Orthorhombic CaCu2Pd2Zn2 from first principles

CaCu2Pd2Zn2 was modelled from CaCu4Zn2 (Immm) by replacing 50% of the Cu by Pd in an ordered pattern.

Method
VASP relaxed the cell in r2SCAN, with PBE PAW potentials (Ca_sv, Cu, Zn, Pd), a 500 eV cutoff, Gaussian smearing of 0.1 eV. A copy was also relaxed with the machine-learned potential PET-OMAD-S.

Computing times, on virtual CPUs of a shared Intel Xeon server
Method | k-points | One run
r2SCAN (VASP) | 9×9×9 | not given
r2SCAN (GPAW) | 9×9×9 | 5.7 min on 8 CPUs
SCAN (VASP) | 9×9×9 | not given
PET-OMAD-S | n/a | under 1 s on 1 CPU
One run is the wall time to compute the 7-atom cell from scratch, at fixed geometry with those k-points, plus any analysis of its bands, orbitals and charges, which differs between methods.

The density of states is a broadened average over interpolated bands, and can be 20% or more from the value at the Fermi level itself.

Structure
The crystal is orthorhombic (Imm2). Its primitive cell in extended XYZ format, in Å:
7
Lattice="-2.5243 3.2939 3.2731 2.5243 -3.2939 3.2731 2.5243 3.2939 -3.2731" pbc="T T T"
Ca 0 0 6.477
Pd 0 1.921 1.995
Pd 2.524 1.372 -1.279
Cu 2.524 1.22 1.276
Cu 2.524 -1.22 1.276
Zn 1.252 3.294 0.037
Zn 1.272 0 3.31

Stability
At 0 K, PET-OMAD-S finds no imaginary vibration in a supercell of 56 atoms. Its r2SCAN energy of mixing from CaCu4Zn2 and CaPd4Zn2 in the I4/mmm structure is −52 meV/atom.

Properties
Formation energy (eV/atom): r2SCAN gives −0.382, PET-OMAD-S gives −0.366
Volume per atom (Å³): r2SCAN gives 15.55, PET-OMAD-S gives 15.15
Bulk modulus (GPa): PET-OMAD-S gives 109
Density of states within 0.4 eV of E_F (states/eV per atom): r2SCAN gives 0.27

It has no band gap in r2SCAN.